Relaxed structures: Zn3Hg3Se5Te

In Zn3Hg3Se5Te, every Zn atom was replaced by Mg, Ge or Cd. Each began in the structure of Zn3Hg3Se5Te, and the atoms and the lattice relaxed within its symmetry.

Zn3Hg3Se5Te (C2/m), unstable to distortion according to a learned potential, relaxed in PBEsol (VASP):
{"group": "C2/m", "cell": {"a": 12.437, "b": 5.582, "c": 7.869, "beta": 108.28}, "sites": [["Hg", "2c", 0, 0, 0.5], ["Hg", "4i", 0.1726, 0.5, 0.8289], ["Se", "2d", 0, 0.5, 0.5], ["Se", "4i", 0.163, 0, 0.8335], ["Se", "4i", 0.1703, 0, 0.3424], ["Te", "2b", 0, 0.5, 0], ["Zn", "2a", 0, 0, 0], ["Zn", "4i", 0.1716, 0.5, 0.3503]]}

Mg3Hg3Se5Te (C2/m), unstable to distortion according to a learned potential, relaxed in PBEsol (VASP):
{"group": "C2/m", "cell": {"a": 12.588, "b": 5.699, "c": 7.98, "beta": 107.87}, "sites": [["Hg", "2c", 0, 0, 0.5], ["Hg", "4i", 0.1719, 0.5, 0.8298], ["Mg", "2a", 0, 0, 0], ["Mg", "4i", 0.174, 0.5, 0.3508], ["Se", "2d", 0, 0.5, 0.5], ["Se", "4i", 0.1652, 0, 0.8273], ["Se", "4i", 0.1666, 0, 0.3322], ["Te", "2b", 0, 0.5, 0]]}

Ge3Hg3Se5Te (C2/m), unstable to distortion according to a learned potential, relaxed in PBEsol (VASP):
{"group": "C2/m", "cell": {"a": 12.667, "b": 5.699, "c": 8.026, "beta": 108.19}, "sites": [["Ge", "2a", 0, 0, 0], ["Ge", "4i", 0.1716, 0.5, 0.3452], ["Hg", "2c", 0, 0, 0.5], ["Hg", "4i", 0.1716, 0.5, 0.8297], ["Se", "2d", 0, 0.5, 0.5], ["Se", "4i", 0.1647, 0, 0.3293], ["Se", "4i", 0.1648, 0, 0.829], ["Te", "2b", 0, 0.5, 0]]}

Cd3Hg3Se5Te (C2/m), unstable to distortion according to a learned potential, relaxed in PBEsol (VASP):
{"group": "C2/m", "cell": {"a": 12.748, "b": 5.754, "c": 8.068, "beta": 107.93}, "sites": [["Cd", "2a", 0, 0, 0], ["Cd", "4i", 0.1721, 0.5, 0.3464], ["Hg", "2c", 0, 0, 0.5], ["Hg", "4i", 0.172, 0.5, 0.8294], ["Se", "2d", 0, 0.5, 0.5], ["Se", "4i", 0.1647, 0, 0.8267], ["Se", "4i", 0.1675, 0, 0.3324], ["Te", "2b", 0, 0.5, 0]]}

Cd3Hg3Se5Te (C2/m), held on the lattice of Zn3Hg3Se5Te, relaxed in r2SCAN (VASP):
{"group": "C2/m", "cell": {"a": 12.973, "b": 5.595, "c": 8.07, "beta": 109.39}, "sites": [["Cd", "2a", 0, 0, 0], ["Cd", "4i", 0.1718, 0.5, 0.3472], ["Hg", "2c", 0, 0, 0.5], ["Hg", "4i", 0.1719, 0.5, 0.8304], ["Se", "2d", 0, 0.5, 0.5], ["Se", "4i", 0.1645, 0, 0.8255], ["Se", "4i", 0.168, 0, 0.3307], ["Te", "2b", 0, 0.5, 0]]}

Cd3Hg3Se5Te (C2/m), held on the lattice of Zn3Hg3Se5Te, relaxed in PBEsol (VASP):
{"group": "C2/m", "cell": {"a": 12.43, "b": 5.583, "c": 7.869, "beta": 108.27}, "sites": [["Cd", "2a", 0, 0, 0], ["Cd", "4i", 0.1717, 0.5, 0.3457], ["Hg", "2c", 0, 0, 0.5], ["Hg", "4i", 0.1724, 0.5, 0.8297], ["Se", "2d", 0, 0.5, 0.5], ["Se", "4i", 0.1657, 0, 0.3329], ["Se", "4i", 0.1659, 0, 0.8287], ["Te", "2b", 0, 0.5, 0]]}
